Nb4NiInC2 (P-6m2)

The starting structure is a calculated one from the Open Quantum Materials Database.

r2SCAN: meta-GGA DFT (our DFT code), gave the structure
HSE06: hybrid DFT (our DFT code), at the r2SCAN geometry
PBEsol: plane-wave DFT (our DFT code), relaxed for itself
MACE-MPA-0: machine-learned potential, relaxed for itself

Computing times, on virtual CPUs of a shared AMD EPYC server
Method | k-points | One run
r2SCAN (our DFT code) | 13×13×3 | 64 s on 1 CPU
r2SCAN (VASP) | 13×13×3 | not given
PBEsol (our DFT code) | 13×13×3 | 37 s on 1 CPU
r2SCAN+rVV10 (our DFT code) | 13×13×3 | 51 s on 1 CPU
HSE06 (our DFT code) | 12×12×3 | 89 s on 8 CPUs
HISS (our DFT code) | 12×12×3 | 79 s on 8 CPUs
MACE-MPA-0 | n/a | under 1 s on 1 CPU
One run is the wall time to compute the 8-atom cell from scratch, at fixed geometry with those k-points, plus any analysis of its bands, orbitals and charges, which differs between methods.

The properties listed below are for a state with no moment on Ni. The formation energy's elemental references include diamond-cubic C. HSE06 tends to make a metal's bands too wide and its moments too large, so a GGA is often nearer to measurement. The density of states is a broadened average over interpolated bands, and can be 20% or more from the value at the Fermi level itself.

The crystal is hexagonal (P-6m2). Its primitive cell in fractional coordinates:
a, b, c = 3.142, 3.142, 13.622 Å; α, β, γ = 90°, 90°, 120°
C 0.6667 0.3333 0.2312
C 0.6667 0.3333 0.7688
Ni 0 0 0
Nb 0 0 0.3216
Nb 0 0 0.6784
Nb 0.3333 0.6667 0.1413
Nb 0.3333 0.6667 0.8587
In 0.3333 0.6667 0.5

Formation energy (eV/atom): r2SCAN gives −0.456, PBEsol gives −0.432, MACE-MPA-0 gives −0.373
Volume per atom (Å³): r2SCAN gives 14.56, PBEsol gives 14.26, MACE-MPA-0 gives 14.92
Bulk modulus (GPa): PBEsol gives 198, MACE-MPA-0 gives 165
Density of states at E_F (states/eV per atom): r2SCAN gives 0.48, HSE06 gives 0.35, PBEsol gives 0.51
Shear modulus (GPa): PBEsol gives 81, MACE-MPA-0 gives 58
Debye temperature from elasticity (K): PBEsol gives 431, MACE-MPA-0 gives 367

It has no band gap in r2SCAN, and the states at the Fermi level are mainly Nb d. It has none in HSE06 or HISS either.

At 0 K, PBEsol finds no imaginary vibration at the zone centre, though MACE-MPA-0 finds it unstable, with imaginary vibration in a supercell of 32 atoms (down to 71i cm⁻¹).